Relaxed structures: MgSnN2

In MgSnN2, every Mg atom was replaced by Co, Ni or Zn. Each began in the structure of MgSnN2, and the atoms and the lattice relaxed within its symmetry.

ZnSnN2 (P3m1), relaxed in PBE (GPAW):
{"group": "P3m1", "cell": {"a": 3.416, "c": 5.53}, "sites": [["N", "1a", 0, 0, 0.8679], ["N", "1c", "2/3", "1/3", 0.3832], ["Sn", "1c", "2/3", "1/3", 0.0153], ["Zn", "1a", 0, 0, 0.4837]]}
